Computed properties of Cd4ZnHgS6 (P1)

Cd4ZnHgS6 was derived from Cd2HgTe3 (Cc) by replacing 50% of the Hg by Zn in an ordered pattern, then replacing Te by S.

We optimised the atoms and lattice with plane-wave HSE06 in VASP. For comparison we relaxed it with r2SCAN (VASP) and the machine-learned potential SevenNet-0+D3(BJ).

Computing times, on virtual CPUs of a shared Intel Xeon server
Method | k-points | One run
HSE06 (VASP) | 2×2×2 | 4.6 min on 8 CPUs
r2SCAN (VASP) | 4×4×3 | 3 min on 8 CPUs
mTASK (VASP) | 4×4×3 | 9.1 min on 2 CPUs
B3LYP (VASP) | 2×2×2 | 2.9 min on 8 CPUs
SevenNet-0+D3(BJ) | n/a | under 1 s on 1 CPU
One run is the wall time to compute the 12-atom cell from scratch, at fixed geometry with those k-points, plus any analysis of its bands, orbitals and charges, which differs between methods. Semilocal runs correct the energies, forces and stresses of HSE06 (VASP) for a coarse k-mesh, and a single run's time leaves them out.

Spin-orbit coupling is left out of the properties listed below, though the crystal holds Hg. The formation energy's elemental references include the S8 molecule. The HSE06 k-mesh is coarse, which can put its gap about 0.05 eV off.

The crystal is triclinic (P1). Its primitive cell in POSCAR format:
Cd4ZnHgS6
1.0
3.56 -6.1724 0.0017
3.5606 6.1728 0.0016
-2.3738 -0.0002 6.7165
Cd S Zn Hg
4 6 1 1
Direct
0.5846 0.4162 0.998
0.416 0.5827 0.5018
0.7539 0.2455 0.5011
0.2487 0.7494 0.9979
0.1925 0.0452 0.8825
0.0359 0.2047 0.3514
0.3727 0.8744 0.3757
0.8781 0.3579 0.8801
0.5609 0.7273 0.8816
0.7062 0.5363 0.3759
0.9153 0.082 0.9979
0.0789 0.9221 0.5015

Property | HSE06 | r2SCAN | SevenNet-0+D3(BJ)
Band gap (eV) | 1.92 | 1.29 | n/a
Formation energy (eV/atom) | −0.681 | −0.717 | −0.622
Volume per atom (Å³) | 24.60 | 24.47 | 24.37
Bulk modulus (GPa) | n/a | n/a | 60

In HSE06 the gap is direct; the valence edge is mainly S p; the conduction edge is mainly S s and Cd s. mTASK in the program VASP disagrees on the band gap, giving 2.44 eV.

At 0 K, SevenNet-0+D3(BJ) finds no imaginary vibration at the zone centre.